Relaxed structures: Zn6SeTe5

In Zn6SeTe5, a fraction x of the Se atoms was replaced by S. Every composition used one cell of 24 atoms with 2 of these sites, and the atoms and the lattice relaxed.

Zn6SeTe5 (P1), relaxed in r2SCAN (VASP):
24
Lattice="6.7505 -3.0178 0.0003 4.0501 3.0165 8.1042 -2.6993 -6.0345 8.1044" pbc="T T T"
Te 4.057 -1.502 1.391
Zn 3.472 -3.104 3.415
Se 5.401 -4.534 4.055
Zn 7.34 -3.108 4.682
Te 2.709 -1.509 5.371
Zn 4.741 -5.973 5.987
Zn 4.741 0.062 5.987
Te -0.009 -4.524 6.71
Te 6.741 -1.508 6.71
Zn 2.035 -2.997 7.428
Zn 8.785 0.02 7.428
Te 4.049 -4.533 8.106
Te 4.048 1.502 8.106
Zn -0.689 -6.008 8.78
Zn 6.06 -2.992 8.78
Te 1.357 -1.503 9.495
Zn 3.358 -5.969 10.227
Zn 3.358 0.066 10.227
Te 5.394 -7.539 10.839
Te 5.393 -1.504 10.839
Zn 0.772 -3.104 11.519
Se 2.701 -4.534 12.159
Zn 4.64 -3.108 12.786
Te 6.759 -4.527 13.475

Zn6SeTe5 (P1), relaxed in PBEsol (VASP):
24
Lattice="6.7049 -2.9977 -0.0003 4.0227 2.998 8.0494 -2.6806 -5.9917 8.0472" pbc="T T T"
Te 4.03 -1.494 1.383
Zn 3.444 -3.088 3.392
Se 5.364 -4.505 4.023
Zn 7.283 -3.088 4.656
Te 2.691 -1.495 5.331
Zn 4.71 -5.927 5.945
Zn 4.709 0.067 5.946
Te -0.006 -4.489 6.665
Te 6.698 -1.493 6.666
Zn 2.025 -2.971 7.377
Zn 8.729 0.025 7.378
Te 4.024 -4.5 8.048
Te 4.023 1.494 8.049
Zn -0.68 -5.966 8.72
Zn 6.024 -2.97 8.721
Te 1.349 -1.492 9.431
Zn 3.338 -5.926 10.15
Zn 3.337 0.068 10.151
Te 5.355 -7.488 10.764
Te 5.354 -1.495 10.766
Zn 0.763 -3.086 11.441
Se 2.682 -4.503 12.072
Zn 4.602 -3.086 12.704
Te 6.715 -4.491 13.379

Zn12SeSTe10 (P1), relaxed in PBEsol (VASP):
24
Lattice="6.6776 -2.9849 -0.0005 4.0061 2.9853 8.0208 -2.6705 -5.9671 8.0194" pbc="T T T"
Te 4.02 -1.467 1.402
Zn 3.421 -3.083 3.386
Se 5.343 -4.491 4.007
Zn 7.255 -3.071 4.638
Te 2.697 -1.47 5.309
Zn 4.678 -5.91 5.926
Zn 4.719 0.121 5.857
Te -0.007 -4.489 6.615
Te 6.668 -1.467 6.639
Zn 2.02 -2.959 7.338
Zn 8.7 0.044 7.363
Te 3.997 -4.494 8.039
Te 4.017 1.49 8.002
Zn -0.681 -5.925 8.694
Zn 5.994 -2.959 8.685
Te 1.339 -1.507 9.404
Zn 3.322 0.061 10.1
Zn 3.305 -5.847 10.197
Te 5.34 -7.433 10.74
Te 5.318 -1.507 10.737
Zn 0.832 -3.128 11.428
S 2.67 -4.485 12.032
Zn 4.516 -3.139 12.628
Te 6.677 -4.486 13.312

Zn6STe5 (P1), relaxed in r2SCAN (VASP):
24
Lattice="6.6962 -2.9914 -0.001 4.0164 2.9909 8.0489 -2.6783 -5.9798 8.0485" pbc="T T T"
Te 4.028 -1.492 1.408
Zn 3.5 -3.137 3.426
S 5.354 -4.501 4.021
Zn 7.206 -3.147 4.623
Te 2.694 -1.486 5.312
Zn 4.726 -5.868 5.879
Zn 4.725 0.113 5.88
Te -0.01 -4.481 6.637
Te 6.685 -1.492 6.637
Zn 2.034 -2.95 7.374
Zn 8.73 0.039 7.374
Te 4.02 -4.499 8.048
Te 4.019 1.482 8.049
Zn -0.692 -5.934 8.723
Zn 6.004 -2.945 8.723
Te 1.349 -1.49 9.457
Zn 3.315 -5.871 10.214
Zn 3.314 0.11 10.214
Te 5.34 -7.47 10.79
Te 5.339 -1.489 10.79
Zn 0.821 -3.136 11.475
S 2.675 -4.5 12.07
Zn 4.527 -3.146 12.672
Te 6.711 -4.476 13.36

Zn6STe5 (P1), relaxed in PBEsol (VASP):
24
Lattice="6.6472 -2.9713 -0.0003 3.9881 2.9715 7.9917 -2.6581 -5.9401 7.9903" pbc="T T T"
Te 3.998 -1.48 1.401
Zn 3.48 -3.123 3.399
S 5.317 -4.471 3.995
Zn 7.156 -3.125 4.59
Te 2.675 -1.478 5.27
Zn 4.687 -5.829 5.836
Zn 4.686 0.113 5.837
Te -0.008 -4.45 6.588
Te 6.638 -1.48 6.588
Zn 2.018 -2.927 7.323
Zn 8.664 0.043 7.323
Te 3.989 -4.472 7.992
Te 3.989 1.469 7.992
Zn -0.685 -5.896 8.659
Zn 5.961 -2.926 8.659
Te 1.339 -1.479 9.392
Zn 3.29 -5.828 10.146
Zn 3.289 0.114 10.147
Te 5.302 -7.418 10.712
Te 5.302 -1.476 10.713
Zn 0.821 -3.121 11.39
S 2.659 -4.469 11.986
Zn 4.498 -3.123 12.581
Te 6.663 -4.448 13.26
